Relaxed structures: SiAsCl

Hydrostatic pressure was applied to SiAsCl. The atoms and the lattice relaxed at each pressure.

SiAsCl (Ima2), at 0.5 GPa, relaxed in PBE+D3(BJ) (VASP):
{"group": "Ima2", "cell": {"a": 5.706, "b": 9.36, "c": 5.778}, "sites": [["As", "4b", 0.25, 0.1439, 0.9716], ["Cl", "4b", 0.25, 0.6074, 0.0031], ["Si", "4a", 0, 0, 0.7753]]}

SiAsCl (Ima2), at 1 GPa, relaxed in PBE+D3(BJ) (VASP):
{"group": "Ima2", "cell": {"a": 5.679, "b": 9.219, "c": 5.703}, "sites": [["As", "4b", 0.25, 0.1457, 0.9756], ["Cl", "4b", 0.25, 0.6097, 0.9993], ["Si", "4a", 0, 0, 0.7751]]}

SiAsCl (Ima2), at 1.5 GPa, relaxed in PBE+D3(BJ) (VASP):
{"group": "Ima2", "cell": {"a": 5.65, "b": 9.094, "c": 5.634}, "sites": [["As", "4b", 0.25, 0.6475, 0.5209], ["Cl", "4b", 0.25, 0.1118, 0.5042], ["Si", "4a", 0, 0, 0.2249]]}
